Relaxed structures: PdTe

In PdTe, every Te atom was replaced by S or Se. Each began in the structure of PdTe, and the atoms and the lattice relaxed within its symmetry.

PdTe (P63/mmc), relaxed in WC (GPAW):
{"group": "P6_3/mmc", "cell": {"a": 4.158, "c": 5.628}, "sites": [["Pd", "2a", 0, 0, 0], ["Te", "2c", "1/3", "2/3", 0.25]]}

PdTe (P63/mmc), relaxed in LAK (VASP):
{"group": "P6_3/mmc", "cell": {"a": 4.262, "c": 5.923}, "sites": [["Pd", "2a", 0, 0, 0], ["Te", "2c", "1/3", "2/3", 0.25]]}

PdS (P63/mmc), relaxed in LAK (VASP):
{"group": "P6_3/mmc", "cell": {"a": 3.671, "c": 5.938}, "sites": [["Pd", "2a", 0, 0, 0], ["S", "2c", "1/3", "2/3", 0.25]]}

PdSe (P63/mmc), relaxed in WC (GPAW):
{"group": "P6_3/mmc", "cell": {"a": 3.831, "c": 5.661}, "sites": [["Pd", "2a", 0, 0, 0], ["Se", "2c", "1/3", "2/3", 0.25]]}

PdSe (P63/mmc), relaxed in LAK (VASP):
{"group": "P6_3/mmc", "cell": {"a": 3.902, "c": 5.97}, "sites": [["Pd", "2a", 0, 0, 0], ["Se", "2c", "1/3", "2/3", 0.25]]}
